Relaxed structures: LiNa2CuSe2

Biaxial strain was applied to LiNa2CuSe2 in the (0001) plane. Positive strain is tensile. The atoms and the rest of the lattice relaxed, so that the only stress is the imposed one.

LiNa2CuSe2 (P-6m2), -1% biaxial strain in the (0001) plane, relaxed in PBEsol (VASP):
{"group": "P-6m2", "cell": {"a": 4.114, "c": 7.98}, "sites": [["Cu", "1c", "1/3", "2/3", 0], ["Li", "1b", 0, 0, 0.5], ["Na", "2i", "2/3", "1/3", 0.2527], ["Se", "1a", 0, 0, 0], ["Se", "1d", "1/3", "2/3", 0.5]]}

LiNa2CuSe2 (P-6m2), -0.5% biaxial strain in the (0001) plane, relaxed in PBEsol (VASP):
{"group": "P-6m2", "cell": {"a": 4.134, "c": 7.941}, "sites": [["Cu", "1c", "1/3", "2/3", 0], ["Li", "1b", 0, 0, 0.5], ["Na", "2i", "2/3", "1/3", 0.2525], ["Se", "1a", 0, 0, 0], ["Se", "1d", "1/3", "2/3", 0.5]]}

LiNa2CuSe2 (P-6m2), +0.5% biaxial strain in the (0001) plane, relaxed in PBEsol (VASP):
{"group": "P-6m2", "cell": {"a": 4.176, "c": 7.858}, "sites": [["Cu", "1c", "1/3", "2/3", 0], ["Li", "1b", 0, 0, 0.5], ["Na", "2i", "2/3", "1/3", 0.2523], ["Se", "1a", 0, 0, 0], ["Se", "1d", "1/3", "2/3", 0.5]]}

LiNa2CuSe2 (P-6m2), +1% biaxial strain in the (0001) plane, relaxed in PBEsol (VASP):
{"group": "P-6m2", "cell": {"a": 4.197, "c": 7.815}, "sites": [["Cu", "1c", "1/3", "2/3", 0], ["Li", "1b", 0, 0, 0.5], ["Na", "2i", "2/3", "1/3", 0.2522], ["Se", "1a", 0, 0, 0], ["Se", "1d", "1/3", "2/3", 0.5]]}

LiNa2CuSe2 (P-6m2), +1% biaxial strain in the (0001) plane, other dimensions held, relaxed in PBEsol (VASP):
{"group": "P-6m2", "cell": {"a": 4.197, "c": 7.9}, "sites": [["Cu", "1c", "1/3", "2/3", 0], ["Li", "1b", 0, 0, 0.5], ["Na", "2i", "2/3", "1/3", 0.2522], ["Se", "1a", 0, 0, 0], ["Se", "1d", "1/3", "2/3", 0.5]]}
